Relaxed structures: Ba2SrIn2As4

Films of Ba2SrIn2As4 with (010) faces were cut to different thicknesses. Each has the bulk's composition, and bare surfaces. Indices refer to the conventional cell of the ordered crystal (C2/m). The in-plane lattice was held at the bulk's, and all atoms relaxed.

The (010) surface of Ba2SrIn2As4 (C2/m), 4.3 Å film, relaxed in PBEsol:
18
Lattice="15.8026 0.0002 0 -1.203 7.6458 0 0 0 15.172" pbc="T T F"
Ba 10.407 0.721 6.29
Ba 4.192 6.925 6.289
In 2.29 1.807 6.356
In 12.309 5.839 6.355
As 4.178 3.647 6.754
Sr 7.3 3.824 6.812
As 10.422 3.998 6.754
As 14.831 4.95 7.45
As -0.23 2.696 7.452
As 7.53 1.127 7.72
As 7.068 6.519 7.722
Sr 0 -0.001 8.36
As 3.122 0.176 8.418
As 11.477 7.471 8.418
In 5.009 2.016 8.816
In 9.59 5.63 8.817
Ba 12.696 3.103 8.882
Ba 1.905 4.544 8.883

The (010) surface of Ba2SrIn2As4 (C2/m), 6.5 Å film, relaxed in PBEsol:
27
Lattice="15.8026 0.0002 0 -1.203 7.6458 0 0 0 17.342" pbc="T T F"
Ba 4.877 0.083 5.922
In 2.394 2.512 5.897
As 10.335 3.968 6.407
In 12.213 5.893 6.472
As -0.163 2.895 6.695
As 4.132 4.73 6.711
Sr 7.234 4.394 6.751
As 14.798 5.11 6.942
Ba 9.942 0.921 7.696
As 6.942 1.631 7.911
As 2.972 0.624 8.32
In 4.618 2.767 8.489
Ba 13.023 2.897 8.535
Sr 0 0 8.671
Ba 1.576 4.748 8.807
In 9.982 4.879 8.853
As 11.628 7.022 9.022
As 7.657 6.015 9.431
Ba 4.658 6.725 9.646
As -0.199 2.536 10.4
As 10.468 2.916 10.631
Sr 7.365 3.252 10.591
As 14.762 4.751 10.647
In 2.386 1.753 10.87
As 4.265 3.678 10.935
In 12.206 5.134 11.445
Ba 9.722 7.563 11.42

The (010) surface of Ba2SrIn2As4 (C2/m), 6.5 Å film, relaxed in r2SCAN:
27
Lattice="16.0205 0.0063 0 -1.2166 7.8235 0 0 0 17.342" pbc="T T F"
In 2.37 2.828 5.647
Ba 4.506 0.021 6.13
As -0.207 3.201 6.18
As 10.46 4.118 6.252
In 12.465 5.81 6.382
As 15.063 5.514 6.533
Sr 7.246 4.495 6.76
As 4.088 4.835 6.902
Ba 10.008 1.052 7.599
As 6.905 1.672 7.909
As 11.739 7.386 8.436
Ba 13.495 3.132 8.516
In 4.59 2.765 8.605
Sr 0 0 8.671
In 10.214 5.065 8.737
Ba 1.309 4.698 8.826
As 3.065 0.444 8.906
As 7.899 6.158 9.433
Ba 4.796 6.778 9.743
As 10.716 2.995 10.44
Sr 7.558 3.334 10.582
As -0.259 2.316 10.809
In 2.339 2.02 10.96
As 4.344 3.712 11.09
As 15.011 4.629 11.162
Ba 10.298 7.809 11.212
In 12.434 5.002 11.695

The (010) surface of Ba2SrIn2As4 (C2/m), 8.7 Å film, relaxed in PBEsol:
36
Lattice="15.8026 0.0002 0 -1.203 7.6458 0 0 0 19.5119" pbc="T T F"
In 12.201 5.573 6.015
In 2.39 2.068 6.057
Ba 10.333 0.334 6.511
Ba 4.34 7.286 6.547
As 10.485 3.479 6.691
Sr 7.31 3.809 6.727
As 4.122 4.134 6.697
As 14.777 4.911 6.94
As -0.169 2.712 6.958
As 3.121 0.324 8.384
As 11.489 7.309 8.404
As 7.214 1.468 8.6
As 7.392 6.188 8.559
Sr 14.6 7.631 8.582
In 4.792 2.541 8.686
In 9.815 5.097 8.663
Ba 13.029 3.056 8.903
Ba 1.566 4.594 8.892
Ba 10.074 0.767 10.609
Ba 4.531 6.875 10.62
In 2.507 1.282 10.826
In 12.084 6.372 10.849
As 0.086 2.355 10.912
Sr 7.3 3.838 10.93
As 14.508 5.281 10.953
As 4.179 3.499 11.128
As 10.41 4.16 11.108
As 7.469 1.111 12.554
As 7.122 6.558 12.572
Sr 15.793 0.014 12.785
As 12.617 0.344 12.821
As 1.975 7.334 12.815
Ba 12.77 3.489 13.001
Ba 1.757 4.183 12.965
In 4.91 1.754 13.455
In 9.698 5.896 13.497
